Hexagonal Cr7Ru6C8 from first principles

The starting structure is that of Ta7Ru6B8 (P6/m), with Ta replaced by Cr, and B replaced by C.

VASP relaxed the atoms and the lattice in PBE, with PBE PAW potentials (C, Cr_pv, Ru_pv), a 520 eV cutoff, Gaussian smearing of 0.1 eV and 3×3×10 k-points along the computed cell's own vectors. The spins are collinear and spin–orbit coupling is left out, so no moment has an orbital part. An atom's moment is the part within a sphere round it, so the atoms' moments needn't add up to the cell's. In a test, such moments on V to Ni lay typically 0.2 to 0.4 μB from measured ordered moments.

Computing times, on virtual CPUs of a shared Intel Xeon server
Method | k-points | Work | Runs | Total CPU time
PBE (VASP) | 3×3×10 | 1 cell of 21 atoms, relaxed | 5 | 3.4 h
A total includes any relaxation, mostly from another method's geometry, and further runs for band edges, spin states, other properties or references, whose cells and meshes can differ.

A machine-learned potential finds that the relaxed structure, once disturbed, distorts and gains about 17 meV per atom or more. The PBE formation energy is against the pure elements, each relaxed by the same method, and has no fitted corrections. In a test on known compounds, such values lay typically 0.05 eV per atom from measured enthalpies, and over 0.18 in one case of ten.

The crystal is hexagonal, P6/m (No. 175), with a = 9.569 Å, c = 2.785 Å. These and the sites are of the conventional cell, and the computed one has 21 atoms.

Element | Site | Position | Spin moment in PBE (μB)
C | 2c | 1/3, 2/3, 0 | 0.00
C | 6k | 0.0766, 0.2948, 1/2 | 0.04
Cr | 1a | 0, 0, 0 | 3.69
Cr | 6j | 0.3261, 0.0916, 0 | −0.72
Ru | 6k | 0.1472, 0.5328, 1/2 | 0.10

Net spin moment of the 21-atom cell: PBE gives 0.57 μB
Formation energy: PBE gives 0.336 eV/atom
Volume: PBE gives 10.51 Å³ per atom

In PBE the state given has antiparallel spins that don't cancel, and no gap or one of under 0.1 eV. Its spins started with sizes of 3 μB on Cr. The crystal was first relaxed from a start with parallel spins, and two other patterns of signs were then tried at that geometry. Both ended with much the same moments as the first. An order that wasn't tried may lie lower. The relaxation kept the symmetry of the atoms and their starting spins. Any distortions of under 0.02 Å were then averaged out.

As the formation energy is positive, the crystal is unstable against its elements in this method.